Relaxed structures: Sb

The amount of Ge in strained Sb was varied, by putting it in place of one Sb atom in cells of 32, 16 and 8 atoms. In each cell the atoms and the lattice normal to the strained plane relaxed.

Sb (C2/m), under +0.75% of biaxial strain in the (11-20) plane, relaxed in PBEsol (VASP):
{"group": "C2/m", "cell": {"a": 7.527, "b": 4.314, "c": 4.474, "beta": 124.12}, "sites": [["Sb", "4i", 0.2354, 0.5, 0.2069]]}

Ge substituting for Sb in Sb (C2/m), under +0.75% of biaxial strain in the (11-20) plane, 3.12% Ge, relaxed in PBEsol (VASP):
32
Lattice="-6.2371 0.0025 8.5357 6.2371 -0.0025 8.5357 5.8795 8.9378 0" pbc="T T T"
Sb 1.465 0.09 2.112
Sb 4.422 8.82 2.136
Sb 1.566 2.11 4.26
Sb 4.493 2.343 4.257
Sb 1.392 6.573 4.293
Sb 4.311 6.815 4.273
Sb 1.459 0.105 6.398
Sb 4.606 4.347 6.397
Sb -1.608 4.36 6.409
Sb 7.53 4.582 6.397
Sb 4.413 8.797 6.423
Sb 1.299 4.691 6.528
Sb -4.665 2.119 8.536
Sb 1.569 2.107 8.536
Sb 4.493 2.344 8.536
Sb -1.74 2.354 8.536
Ge 1.361 6.625 8.536
Sb 7.639 6.587 8.536
Sb 4.144 6.789 8.536
Sb 10.576 6.815 8.536
Sb 1.299 4.691 10.544
Sb 4.413 8.797 10.648
Sb 1.459 0.105 10.673
Sb 4.606 4.347 10.674
Sb -1.608 4.36 10.663
Sb 7.53 4.582 10.674
Sb 1.566 2.11 12.811
Sb 4.493 2.343 12.814
Sb 1.392 6.573 12.778
Sb 4.311 6.815 12.798
Sb 4.422 8.82 14.936
Sb 1.465 0.09 14.96

Ge substituting for Sb in Sb (C2/m), under +0.75% of biaxial strain in the (11-20) plane, 6.25% Ge, relaxed in PBEsol (VASP):
16
Lattice="0 0 8.4596 -6.0583 -4.4676 4.2298 6.416 -4.4727 -4.2298" pbc="T T T"
Sb 4.977 -4.596 -2.122
Sb 1.937 -6.84 0
Ge 1.733 -2.318 0
Sb 1.65 -4.265 2.002
Sb -1.25 -4.601 2.13
Sb 4.977 -4.596 2.122
Sb 1.915 -6.804 4.23
Sb -1.543 -6.619 4.23
Sb 1.76 -2.382 4.23
Sb -1.568 -2.129 4.23
Sb -1.25 -4.601 6.329
Sb -4.584 -4.382 6.34
Sb 1.65 -4.265 6.457
Sb -1.391 -6.596 8.46
Sb -1.571 -2.146 8.46
Sb -4.584 -4.382 10.579

Ge substituting for Sb in Sb (C2/m), under +0.75% of biaxial strain in the (11-20) plane, 12.5% Ge, relaxed in PBEsol (VASP):
8
Lattice="0.1788 -4.4701 -4.1658 -0.1788 4.4701 -4.1658 6.0583 4.4676 0" pbc="T T T"
Sb 4.643 4.335 -6.222
Sb 1.482 0.17 -6.147
Sb 1.781 -2.368 -4.166
Ge 1.537 2.143 -4.166
Sb 4.309 2.287 -4.166
Sb 4.356 6.799 -4.166
Sb 1.482 0.17 -2.185
Sb 4.643 4.335 -2.11
